BaTiMnBi2O (Pmmm)

BaTiMnBi2O was built from BaTi2As2O (P4/mmm) by replacing 50% of the Ti by Mn in an ordered pattern, then replacing As by Bi.

How was it computed?
The geometry is from r2SCAN (our DFT code, 500 eV cutoff) under symmetry constraints. Single-point runs followed with AM05+U (VASP; U = 4.2 eV on Ti d, U = 4 eV on Mn d). Values from PBEsol (our DFT code) follow a separate relaxation.

Computing times, on virtual CPUs of a shared AMD EPYC server
Method | k-points | One run
r2SCAN (our DFT code) | 10×10×6 | 2.3 min on 2 CPUs
PBEsol (our DFT code) | 10×10×6 | 1.8 min on 1 CPU
AM05+U (VASP) | 10×10×6 | not given
r2SCAN (our DFT code, second run) | 10×10×6 | 2.2 min on 1 CPU
HSE06 (VASP) | 6×6×3 | not given
PBEsol+DMFT (w2dynamics) | 10×8×4 | not given
One run is the wall time to compute the 6-atom cell from scratch, at fixed geometry with those k-points, plus any analysis of its bands, orbitals and charges, which differs between methods. DMFT's k-points and times are for primitive cells, which can have fewer atoms, and one run covers its bands and all the iterations of its loop.

r2SCAN tends to overstate a metal's moments. The formation energy's elemental references include antiferromagnetic fcc Mn. Bulk BaTiMnBi2O was computed with parallel spins. At its relaxed geometry under PBEsol, the lower of two antiparallel starts ends within 15 meV per magnetic atom, so the true order is left open. That test may not hold for r2SCAN, which finds much larger moments.

What does the calculation predict?
Property | Method and value
Formation energy (eV/atom) | PBEsol gives −0.987
Spin moment per atom (μB) | PBEsol gives 0.52, AM05+U gives 0.79
Volume per atom (Å³) | PBEsol gives 22.85
Bulk modulus (GPa) | PBEsol gives 64

OFR2 in the program VASP has no result, as it failed a test of convergence. The hybrid HSE06 in our DFT code has no result, as its electronic state failed the program's own checks. Dynamical mean-field theory (PBEsol+DMFT in w2dynamics; U = 6.8 eV and J = 0.76 eV on Mn d; U = 4.6 eV and J = 0.57 eV on Ti d; a static U of 8 eV on O p) describes the paramagnet at 600 K. Such results depend on U and J, and some true Mott insulators stay metals. The paramagnet is a bad metal, in which d electrons of Mn scatter too strongly to form quasiparticles, so it has no mass enhancement. It has unscreened d moments of up to 3.8 μB.

What is known of its stability?
At 0 K, r2SCAN finds no imaginary vibration at the zone centre.

Where are the atoms?
data_BaTiMnBi2O
_symmetry_space_group_name_H-M 'Pmmm'
_symmetry_Int_Tables_number 47
_cell_length_a 3.953
_cell_length_b 4.46
_cell_length_c 8.267
_cell_angle_alpha 90
_cell_angle_beta 90
_cell_angle_gamma 90
loop_
_atom_site_label
_atom_site_fract_x
_atom_site_fract_y
_atom_site_fract_z
O1 0 0 0.5
Mn1 0 0.5 0.5
Ti1 0.5 0 0.5
Bi1 0.5 0.5 0.2504
Ba1 0 0 0